Relaxed structures: CuGaO2

The amount of Nb in CuGaO2 was varied, by putting it in place of one Ga atom in cells of 28 and 16 atoms. In each cell the atoms and the lattice relaxed.

Nb substituting for Ga in CuGaO2 (R-3m), 14.3% Nb, spin-polarized, relaxed in PBEsol:
{"group": "R-3", "cell": {"a": 7.999, "c": 17.084}, "sites": [["Cu", "3a", 0, 0, 0], ["Cu", "18f", 0.0496, 0.8068, 0.6661], ["Ga", "18f", 0.0421, 0.8101, 0.1671], ["Nb", "3b", 0, 0, 0.5], ["O", "6c", 0, 0, 0.1081], ["O", "18f", 0.0452, 0.8082, 0.774], ["O", "18f", 0.0515, 0.7996, 0.5585]]}

Nb substituting for Ga in CuGaO2 (R-3m), 25% Nb, spin-polarized, relaxed in PBEsol:
{"group": "R3m", "cell": {"a": 6.136, "c": 17.001}, "sites": [["Cu", "3a", 0, 0, 0.5055], ["Cu", "9b", 0.1799, 0.3597, 0.8351], ["Ga", "9b", 0.1668, 0.3337, 0.3397], ["Nb", "3a", 0, 0, 0.9873], ["O", "3a", 0, 0, 0.3981], ["O", "3a", 0, 0, 0.6129], ["O", "9b", 0.1677, 0.3353, 0.7261], ["O", "9b", 0.179, 0.3579, 0.9436]]}
